Orthorhombic Ti2NF2Cl from first principles

This crystal was derived from Ti2NF2Br (Pmmm; itself made from TiOF by substitution) by replacing Br by Cl.

PBEsol: plane-wave DFT (Quantum ESPRESSO), gave the structure
SevenNet-0: machine-learned potential, relaxed for itself

Computing times, on virtual CPUs of a shared server
Method | k-points | One run
PBEsol (Quantum ESPRESSO) | 12×9×5 | 91 s on 2 CPUs
r2SCAN+rVV10 (VASP) | 12×9×5 | not given
SevenNet-0 | n/a | under 1 s on 1 CPU
One run is the wall time to compute the 6-atom cell from scratch, at fixed geometry with those k-points, plus any analysis of its bands, orbitals and charges, which differs between methods.

The density of states is a broadened average over interpolated bands, and can be 20% or more from the value at the Fermi level itself.

The crystal is orthorhombic (Pmmm). Its primitive cell in JSON:
{"lattice_angstrom": [[3.035, 0.0, 0.0], [0.0, 3.8904, 0.0], [0.0, 0.0, 6.716]], "species": ["N", "F", "F", "Ti", "Ti", "Cl"], "fractional": [[0.5, 0.0, 0.0], [0.0, 0.5, 0.7737], [0.0, 0.5, 0.2263], [0.0, 0.0, 0.8094], [0.0, 0.0, 0.1906], [0.5, 0.0, 0.5]]}

Method | Formation energy (eV/atom) | Volume per atom (Å³) | Bulk modulus (GPa) | Density of states at E_F (states/eV per atom)
PBEsol | −2.372 | 13.22 | n/a | 0.42
SevenNet-0 | −2.310 | 13.66 | 124 | n/a

It has no band gap in PBEsol, and the states at the Fermi level are mainly Ti d.

At 0 K, SevenNet-0 finds no imaginary vibration in a supercell of 24 atoms.